Trigonal NbW2Se2Te4 from first principles

NbW2Se2Te4 was modelled from TaMo2Se2Te4 (P3m1) by replacing Ta by Nb, then replacing Mo by W.

The geometry is from r2SCAN+rVV10 (our DFT code, 500 eV cutoff) under symmetry constraints. Single-point runs followed with the hybrid HSE06 (our DFT code). Values from rVV10 (our DFT code) and optPBE-vdW (VASP) follow a separate relaxation.

Computing times, on virtual CPUs of a shared AMD EPYC server
Method | k-points | One run
r2SCAN+rVV10 (our DFT code) | 10×10×2 | 86 s on 1 CPU
r2SCAN+rVV10 (VASP) | 10×10×2 | not given
rVV10 (our DFT code) | 10×10×2 | 63 s on 1 CPU
optPBE-vdW (VASP) | 10×10×2 | not given
r2SCAN (our DFT code) | 10×10×2 | 54 s on 1 CPU
HSE06 (our DFT code) | 10×10×2 | 3.1 min on 8 CPUs
One run is the wall time to compute the 9-atom cell from scratch, at fixed geometry with those k-points, plus any analysis of its bands, orbitals and charges, which differs between methods.

HSE06 tends to make a metal's bands too wide and its moments too large, so a GGA is often nearer to measurement. optPBE-vdW is a nonlocal van der Waals functional whose exchange was fitted to molecular dimers. The density of states is a broadened average over interpolated bands, and can be 20% or more from the value at the Fermi level itself.

The crystal is trigonal (P3m1). Its primitive cell in fractional coordinates:
a, b, c = 3.511, 3.511, 21.245 Å; α, β, γ = 90°, 90°, 120°
Se 0.3333 0.6667 0.0786
Se 0.3333 0.6667 0.9234
W 0 0 0.3483
W 0.3333 0.6667 0.6832
Te 0 0 0.598
Te 0 0 0.7686
Te 0.3333 0.6667 0.263
Te 0.3333 0.6667 0.4336
Nb 0 0 0.001

At 0 K, rVV10 finds a vibration that is very soft or unstable.

Method | Formation energy (eV/atom) | Volume per atom (Å³) | Density of states at E_F (states/eV per atom) | Highest phonon at Γ (cm⁻¹)
r2SCAN+rVV10 | −0.376 | 25.20 | 0.45 | n/a
HSE06 | n/a | n/a | 0.36 | n/a
rVV10 | −0.238 | 25.93 | 0.52 | 269
optPBE-vdW | −0.304 | 26.27 | 0.51 | n/a

It has no band gap in r2SCAN+rVV10, and the states at the Fermi level are mainly Nb d and W d. It has none in HSE06 either.